Relaxed structures: CoPt3Si8

A uniaxial stress strained CoPt3Si8 along [001]. Positive strain is tensile. Indices refer to the conventional cell of the ordered crystal (Cmmm). On the cubic axes of the simpler crystal in which Co and Pt aren't told apart, [001] is of the type <110>. The atoms and the rest of the lattice relaxed, so that the only stress is the imposed one.

CoPt3Si8 (Cmmm), -1.5% uniaxial strain along [001], relaxed in PBE (VASP):
{"group": "Cmmm", "cell": {"a": 8.062, "b": 11.614, "c": 3.929}, "sites": [["Co", "2d", 0, 0, 0.5], ["Pt", "2c", 0, 0.5, 0.5], ["Pt", "4e", 0.25, 0.25, 0], ["Si", "4i", 0, 0.1146, 0], ["Si", "4i", 0, 0.3719, 0], ["Si", "8q", 0.2354, 0.1174, 0.5]]}

CoPt3Si8 (Cmmm), +1.5% uniaxial strain along [001], relaxed in PBE (VASP):
{"group": "Cmmm", "cell": {"a": 8.062, "b": 11.365, "c": 4.049}, "sites": [["Co", "2d", 0, 0, 0.5], ["Pt", "2c", 0, 0.5, 0.5], ["Pt", "4e", 0.25, 0.25, 0], ["Si", "4i", 0, 0.1141, 0], ["Si", "4i", 0, 0.3743, 0], ["Si", "8q", 0.2348, 0.1195, 0.5]]}

CoPt3Si8 (Cmmm), +3% uniaxial strain along [001], relaxed in PBE (VASP):
{"group": "Cmmm", "cell": {"a": 8.06, "b": 11.247, "c": 4.109}, "sites": [["Co", "2d", 0, 0, 0.5], ["Pt", "2c", 0, 0.5, 0.5], ["Pt", "4e", 0.25, 0.25, 0], ["Si", "4i", 0, 0.1138, 0], ["Si", "4i", 0, 0.3756, 0], ["Si", "8q", 0.2346, 0.1206, 0.5]]}

CoPt3Si8 (Cmmm), +3% uniaxial strain along [001], other dimensions held, relaxed in PBE (VASP):
{"group": "Cmmm", "cell": {"a": 8.064, "b": 11.486, "c": 4.109}, "sites": [["Co", "2d", 0, 0, 0.5], ["Pt", "2c", 0, 0.5, 0.5], ["Pt", "4e", 0.25, 0.25, 0], ["Si", "4i", 0, 0.1134, 0], ["Si", "4i", 0, 0.3754, 0], ["Si", "8q", 0.2349, 0.1204, 0.5]]}
